Relaxed structures: BaInO3

In BaInO3, one In atom in 7 was replaced by Al, Cd or Hg. All runs used one cell of 35 atoms, in which the atoms and the lattice relaxed.

BaInO3 (started in Pm-3m), relaxed in HSE06:
{"group": "R-3m", "cell": {"a": 5.939, "c": 7.269}, "sites": [["Ba", "3b", 0, 0, 0.5], ["In", "3a", 0, 0, 0], ["O", "9d", 0, 0.5, 0.5]]}

Al substituting for In in BaInO3 (Pm-3m), 1 in 7, relaxed in r2SCAN:
{"group": "R-3", "cell": {"a": 15.645, "c": 7.241}, "sites": [["Al", "3a", 0, 0, 0], ["Ba", "3b", 0, 0, 0.5], ["Ba", "18f", 0.0479, 0.8088, 0.1671], ["In", "18f", 0.0468, 0.812, 0.6716], ["O", "9d", 0, 0.5, 0.5], ["O", "18f", 0.0227, 0.9131, 0.8488], ["O", "18f", 0.0257, 0.4079, 0.8298], ["O", "18f", 0.07, 0.2105, 0.5011]]}

Al substituting for In in BaInO3 (Pm-3m), 1 in 7, relaxed in PBEsol:
{"group": "R-3", "cell": {"a": 15.579, "c": 7.209}, "sites": [["Al", "3b", 0, 0, 0.5], ["Ba", "3a", 0, 0, 0], ["Ba", "18f", 0.0478, 0.2389, 0.667], ["In", "18f", 0.0465, 0.2344, 0.1723], ["O", "9e", 0, 0.5, 0], ["O", "18f", 0.0227, 0.1099, 0.3486], ["O", "18f", 0.0256, 0.6175, 0.3288], ["O", "18f", 0.0698, 0.8595, 0.0015]]}

Cd substituting for In in BaInO3 (Pm-3m), 1 in 7, relaxed in r2SCAN:
{"group": "R-3", "cell": {"a": 15.762, "c": 7.305}, "sites": [["Ba", "3b", 0, 0, 0.5], ["Ba", "18f", 0.0473, 0.8105, 0.1657], ["Cd", "3a", 0, 0, 0], ["In", "18f", 0.0479, 0.8092, 0.6654], ["O", "9d", 0, 0.5, 0.5], ["O", "18f", 0.0235, 0.9052, 0.8349], ["O", "18f", 0.0246, 0.4058, 0.8356], ["O", "18f", 0.0709, 0.213, 0.5008]]}

Cd substituting for In in BaInO3 (Pm-3m), 1 in 7, relaxed in PBEsol:
{"group": "R-3", "cell": {"a": 15.699, "c": 7.272}, "sites": [["Ba", "3a", 0, 0, 0], ["Ba", "18f", 0.0474, 0.2368, 0.6657], ["Cd", "3b", 0, 0, 0.5], ["In", "18f", 0.0479, 0.2386, 0.1656], ["O", "9e", 0, 0.5, 0], ["O", "18f", 0.0233, 0.1182, 0.335], ["O", "18f", 0.0248, 0.6184, 0.3349], ["O", "18f", 0.0704, 0.8577, 0.0015]]}

Cd substituting for In in BaInO3 (Pm-3m), 1 in 7, relaxed in HSE06:
{"group": "R-3", "cell": {"a": 15.676, "c": 7.286}, "sites": [["Ba", "3b", 0, 0, 0.5], ["Ba", "18f", 0.0473, 0.8104, 0.165], ["Cd", "3a", 0, 0, 0], ["In", "18f", 0.048, 0.8091, 0.6647], ["O", "9d", 0, 0.5, 0.5], ["O", "18f", 0.0231, 0.9065, 0.8384], ["O", "18f", 0.0257, 0.4068, 0.8383], ["O", "18f", 0.0708, 0.212, 0.5025]]}

Hg substituting for In in BaInO3 (Pm-3m), 1 in 7, relaxed in r2SCAN:
{"group": "R-3", "cell": {"a": 15.742, "c": 7.311}, "sites": [["Ba", "3a", 0, 0, 0], ["Ba", "18f", 0.0478, 0.2383, 0.6658], ["Hg", "3b", 0, 0, 0.5], ["In", "18f", 0.0482, 0.2389, 0.1643], ["O", "9e", 0, 0.5, 0], ["O", "18f", 0.0243, 0.1156, 0.3393], ["O", "18f", 0.0265, 0.6191, 0.3364], ["O", "18f", 0.0705, 0.8585, 0.0016]]}

Hg substituting for In in BaInO3 (Pm-3m), 1 in 7, relaxed in PBEsol:
{"group": "R-3", "cell": {"a": 15.677, "c": 7.278}, "sites": [["Ba", "3b", 0, 0, 0.5], ["Ba", "18f", 0.0478, 0.8095, 0.1659], ["Hg", "3a", 0, 0, 0], ["In", "18f", 0.0482, 0.8095, 0.6646], ["O", "9d", 0, 0.5, 0.5], ["O", "18f", 0.0239, 0.9081, 0.8392], ["O", "18f", 0.0263, 0.4077, 0.8364], ["O", "18f", 0.07, 0.2115, 0.5019]]}

Hg substituting for In in BaInO3 (Pm-3m), 1 in 7, relaxed in HSE06:
{"group": "R-3", "cell": {"a": 15.664, "c": 7.302}, "sites": [["Ba", "3b", 0, 0, 0.5], ["Ba", "18f", 0.0479, 0.8096, 0.1652], ["Hg", "3a", 0, 0, 0], ["In", "18f", 0.0482, 0.8092, 0.6638], ["O", "9d", 0, 0.5, 0.5], ["O", "18f", 0.0251, 0.9103, 0.8418], ["O", "18f", 0.0271, 0.4077, 0.838], ["O", "18f", 0.0711, 0.2116, 0.5008]]}
